Relaxed structures: IrPd

Films of IrPd with (11-20) faces were cut to different thicknesses. Each has the bulk's composition, and bare surfaces. Indices refer to the conventional cell of the ordered crystal (R-3m). On the cubic axes of the simpler crystal in which Pd and Ir aren't told apart, (11-20) is of the type {110}. The in-plane lattice was held at the bulk's, and all atoms relaxed.

IrPd (R-3m), relaxed in PBEsol (VASP):
{"group": "R-3m", "cell": {"a": 2.719, "c": 13.324}, "sites": [["Ir", "3a", 0, 0, 0], ["Pd", "3b", 0, 0, 0.5]]}

The (11-20) surface of IrPd (R-3m), 5.4 Å film, relaxed in PBEsol (VASP):
8
Lattice="4.7106 -0.0014 0 -1.5681 4.4407 0 0 0 17.0791" pbc="T T F"
Pd 2.355 -0.001 6.448
Ir -0.784 2.22 6.804
Ir 0 0 7.642
Pd 1.571 2.22 7.848
Pd 2.355 -0.001 9.231
Ir -0.784 2.22 9.437
Ir 0 0 10.275
Pd 1.571 2.22 10.631

The (11-20) surface of IrPd (R-3m), 6.8 Å film, relaxed in PBEsol (VASP):
10
Lattice="4.7106 -0.0014 0 -1.5681 4.4407 0 0 0 18.4388" pbc="T T F"
Pd 2.355 -0.001 6.459
Ir -0.784 2.22 6.696
Ir 0 0 7.783
Pd 1.571 2.22 7.799
Pd 2.355 -0.001 9.219
Ir -0.784 2.22 9.219
Pd 1.571 2.22 10.639
Ir 0 0 10.656
Ir -0.784 2.22 11.743
Pd 2.355 -0.001 11.98

The (11-20) surface of IrPd (R-3m), 8.2 Å film, relaxed in PBEsol (VASP):
12
Lattice="4.7106 -0.0014 0 -1.5681 4.4407 0 0 0 19.7985" pbc="T T F"
Pd 2.355 -0.001 6.466
Ir -0.784 2.22 6.699
Pd 1.571 2.22 7.767
Ir 0 0 7.874
Pd 2.355 -0.001 9.21
Ir -0.784 2.22 9.228
Ir 0 0 10.57
Pd 1.571 2.22 10.589
Ir -0.784 2.22 11.925
Pd 2.355 -0.001 12.031
Ir 0 0 13.1
Pd 1.571 2.22 13.332

The (11-20) surface of IrPd (R-3m), 9.5 Å film, relaxed in PBEsol (VASP):
14
Lattice="4.7106 -0.0014 0 -1.5681 4.4407 0 0 0 21.1583" pbc="T T F"
Pd 2.355 -0.001 6.462
Ir -0.784 2.22 6.698
Ir 0 0 7.842
Pd 1.571 2.22 7.775
Pd 2.355 -0.001 9.199
Ir -0.784 2.22 9.265
Ir 0 0 10.579
Pd 1.571 2.22 10.579
Ir -0.784 2.22 11.893
Pd 2.355 -0.001 11.96
Ir 0 0 13.316
Pd 1.571 2.22 13.384
Ir -0.784 2.22 14.46
Pd 2.355 -0.001 14.696
